Magnetic moments of YNi4C (P6/mmm)

The starting structure is that of YNi4B (P6/mmm), with B replaced by C.

VASP relaxed the atoms and the lattice in PBE, with PBE PAW potentials (C, Ni_pv, Y_sv), a 520 eV cutoff, Gaussian smearing of 0.1 eV and 6×6×4 k-points along the computed cell's own vectors. The spins are collinear and spin–orbit coupling is left out, so no moment has an orbital part. An atom's moment is the part within a sphere round it, so the atoms' moments needn't add up to the cell's.

Computing times, on virtual CPUs of a shared server
Method | k-points | Work | Runs | Total CPU time
PBE (VASP) | 6×6×4 | 1 cell of 12 atoms, relaxed | 7 | 8.6 h
A total includes any relaxation, mostly from another method's geometry, and further runs for band edges, spin states, other properties or references, whose cells and meshes can differ.

The PBE formation energy is against the pure elements, each relaxed by the same method, and has no fitted corrections. In a test on known compounds, such values lay typically 0.05 eV per atom from measured enthalpies, and over 0.18 in one case of ten. It doesn't show whether the crystal is stable against other compounds.

The crystal is hexagonal, P6/mmm (No. 191), with a = 5.003 Å, c = 6.753 Å. These and the sites are of the conventional cell, and the computed one has 12 atoms.

Element | Site | Position | Spin moment in PBE (μB)
C | 2d | 1/3, 2/3, 1/2 | 0.00
Ni | 2c | 1/3, 2/3, 0 | 0.00
Ni | 6i | 0, 1/2, 0.3027 | 0.00
Y | 1b | 0, 0, 1/2 | 0.00
Y | 1a | 0, 0, 0 | 0.00

Net spin moment of the 12-atom cell: PBE gives 0.00 μB
Formation energy: PBE gives −0.265 eV/atom
Volume: PBE gives 12.20 Å³ per atom

In PBE the state given has no atom with a moment of 0.1 μB or more, and no gap or one of under 0.1 eV. Its spins started with sizes of 1.5 μB on Ni. The crystal was first relaxed from a start with parallel spins, and two other patterns of signs were then tried at that geometry. Both ended with much the same moments as the first. An order that wasn't tried may lie lower. The relaxation kept the symmetry of the atoms and their starting spins. Any distortions of under 0.02 Å were then averaged out.